Monoclinic Ba2ZnPAs from first principles

This crystal was modelled from Ba2ZnNAs (P21/m) by replacing N by P.

How was it computed?
The geometry is from PBEsol (VASP, 520 eV cutoff) under symmetry constraints. Single-point runs followed with the hybrid HSE06 (VASP). Values from the machine-learned potential PET-OMAD-S follow a separate relaxation.

Computing times, on virtual CPUs of a shared Intel Xeon server
Method | k-points | One run
PBEsol (VASP) | 4×6×3 | 3.3 min on 2 CPUs
r2SCAN (VASP) | 4×6×3 | 4.1 min on 8 CPUs
r2SCANh (VASP) | 2×3×2 | 1.7 min on 12 CPUs
HSE06 (VASP) | 2×3×2 | 2.9 min on 12 CPUs
PET-OMAD-S | n/a | under 1 s on 1 CPU
One run is the wall time to compute the 10-atom cell from scratch, at fixed geometry with those k-points, plus any analysis of its bands, orbitals and charges, which differs between methods.

The formation energy's elemental references include orthorhombic P.

Where are the atoms?
The crystal is monoclinic (P21/m). Its primitive cell in POSCAR format:
Ba2ZnPAs
1.0
7.5524 0 0.1702
0 4.3516 0
-2.8814 0 9.153
P Zn As Ba
2 2 2 4
Direct
0.8248 0.75 0.8269
0.1752 0.25 0.1731
0.5139 0.75 0.7336
0.4861 0.25 0.2664
0.6665 0.75 0.3077
0.3335 0.25 0.6923
0.1941 0.75 0.4056
0.8059 0.25 0.5944
0.2356 0.75 0.957
0.7644 0.25 0.043

What does the calculation predict?
Band gap (eV): PBEsol gives 0.30, HSE06 gives 1.02
Formation energy (eV/atom): PBEsol gives −0.885, PET-OMAD-S gives −0.866
Volume per atom (Å³): PBEsol gives 30.29, PET-OMAD-S gives 30.43
Bulk modulus (GPa): PBEsol gives 31, PET-OMAD-S gives 30
Harmonic-mean electron mass (m_e): PBEsol gives 0.299

In PBEsol the gap is direct; the valence edge is mainly P p and As p. Local-orbital PBEsol+D3(BJ) in the program SIESTA has no result, as its relaxation didn't settle in 14 steps. MS-PBEl in the program VASP has no result, as its relaxation didn't settle in 14 steps.

What is known of its stability?
At 0 K, PBEsol finds no imaginary vibration at the zone centre.